Relaxed structures: CaIn2As2

In CaIn2As2, every In atom was replaced by Al or Ga. Each began in the structure of CaIn2As2, and the atoms and the lattice relaxed within its symmetry.

CaIn2As2 (R-3m), relaxed in r2SCAN (VASP):
{"group": "R-3m", "cell": {"a": 4.185, "c": 26.653}, "sites": [["As", "6c", 0, 0, 0.2647], ["Ca", "3a", 0, 0, 0], ["In", "6c", 0, 0, 0.4476]]}

CaIn2As2 (R-3m), relaxed in PBEsol (VASP):
{"group": "R-3m", "cell": {"a": 4.165, "c": 26.347}, "sites": [["As", "6c", 0, 0, 0.2654], ["Ca", "3a", 0, 0, 0], ["In", "6c", 0, 0, 0.4473]]}

CaIn2As2 (R-3m), relaxed in LDA (Quantum ESPRESSO):
{"group": "R-3m", "cell": {"a": 4.118, "c": 25.919}, "sites": [["As", "6c", 0, 0, 0.2659], ["Ca", "3a", 0, 0, 0], ["In", "6c", 0, 0, 0.4472]]}

CaIn2As2 (R-3m), relaxed in r2SCAN+D4 (VASP):
{"group": "R-3m", "cell": {"a": 4.17, "c": 26.539}, "sites": [["As", "6c", 0, 0, 0.2649], ["Ca", "3a", 0, 0, 0], ["In", "6c", 0, 0, 0.4476]]}

CaIn2As2 (R-3m), relaxed in r2SCAN-L (VASP):
{"group": "R-3m", "cell": {"a": 4.181, "c": 26.66}, "sites": [["As", "6c", 0, 0, 0.2656], ["Ca", "3a", 0, 0, 0], ["In", "6c", 0, 0, 0.4474]]}

CaIn2As2 (R-3m), relaxed in WC (SIESTA):
{"group": "R-3m", "cell": {"a": 4.185, "c": 26.418}, "sites": [["As", "6c", 0, 0, 0.2659], ["Ca", "3a", 0, 0, 0], ["In", "6c", 0, 0, 0.4474]]}

CaAl2As2 (R-3m), relaxed in r2SCAN+D4 (VASP):
{"group": "R-3m", "cell": {"a": 3.965, "c": 25.395}, "sites": [["Al", "6c", 0, 0, 0.4497], ["As", "6c", 0, 0, 0.2576], ["Ca", "3a", 0, 0, 0]]}

CaAl2As2 (R-3m), relaxed in WC (SIESTA):
{"group": "R-3m", "cell": {"a": 3.979, "c": 25.359}, "sites": [["Al", "6c", 0, 0, 0.4494], ["As", "6c", 0, 0, 0.259], ["Ca", "3a", 0, 0, 0]]}

CaGa2As2 (R-3m), relaxed in r2SCAN (VASP):
{"group": "R-3m", "cell": {"a": 3.991, "c": 24.985}, "sites": [["As", "6c", 0, 0, 0.2563], ["Ca", "3a", 0, 0, 0], ["Ga", "6c", 0, 0, 0.4513]]}

CaGa2As2 (R-3m), relaxed in PBEsol (VASP):
{"group": "R-3m", "cell": {"a": 3.977, "c": 24.773}, "sites": [["As", "6c", 0, 0, 0.2569], ["Ca", "3a", 0, 0, 0], ["Ga", "6c", 0, 0, 0.451]]}

CaGa2As2 (R-3m), relaxed in LDA (Quantum ESPRESSO):
{"group": "R-3m", "cell": {"a": 3.936, "c": 24.394}, "sites": [["As", "6c", 0, 0, 0.2574], ["Ca", "3a", 0, 0, 0], ["Ga", "6c", 0, 0, 0.4508]]}

CaGa2As2 (R-3m), relaxed in r2SCAN-L (VASP):
{"group": "R-3m", "cell": {"a": 3.991, "c": 24.95}, "sites": [["As", "6c", 0, 0, 0.257], ["Ca", "3a", 0, 0, 0], ["Ga", "6c", 0, 0, 0.4512]]}

CaGa2As2 (R-3m), relaxed in WC (SIESTA):
{"group": "R-3m", "cell": {"a": 4.006, "c": 24.785}, "sites": [["As", "6c", 0, 0, 0.2576], ["Ca", "3a", 0, 0, 0], ["Ga", "6c", 0, 0, 0.4508]]}

CaAl2As2 (R-3m), held on the lattice of CaIn2As2, relaxed in r2SCAN (VASP):
{"group": "R-3m", "cell": {"a": 4.185, "c": 26.653}, "sites": [["Al", "6c", 0, 0, 0.4499], ["As", "6c", 0, 0, 0.2561], ["Ca", "3a", 0, 0, 0]]}

CaAl2As2 (R-3m), held on the lattice of CaIn2As2, relaxed in PBEsol (VASP):
{"group": "R-3m", "cell": {"a": 4.165, "c": 26.347}, "sites": [["Al", "6c", 0, 0, 0.4495], ["As", "6c", 0, 0, 0.2569], ["Ca", "3a", 0, 0, 0]]}

CaAl2As2 (R-3m), held on the lattice of CaIn2As2, relaxed in LDA (Quantum ESPRESSO):
{"group": "R-3m", "cell": {"a": 4.118, "c": 25.918}, "sites": [["Al", "6c", 0, 0, 0.4492], ["As", "6c", 0, 0, 0.2577], ["Ca", "3a", 0, 0, 0]]}

CaAl2As2 (R-3m), held on the lattice of CaIn2As2, relaxed in r2SCAN-L (VASP):
{"group": "R-3m", "cell": {"a": 4.181, "c": 26.661}, "sites": [["Al", "6c", 0, 0, 0.45], ["As", "6c", 0, 0, 0.2563], ["Ca", "3a", 0, 0, 0]]}

CaAl2As2 (R-3m), held on the lattice of CaIn2As2, relaxed in WC (SIESTA):
{"group": "R-3m", "cell": {"a": 4.185, "c": 26.418}, "sites": [["Al", "6c", 0, 0, 0.4495], ["As", "6c", 0, 0, 0.2574], ["Ca", "3a", 0, 0, 0]]}
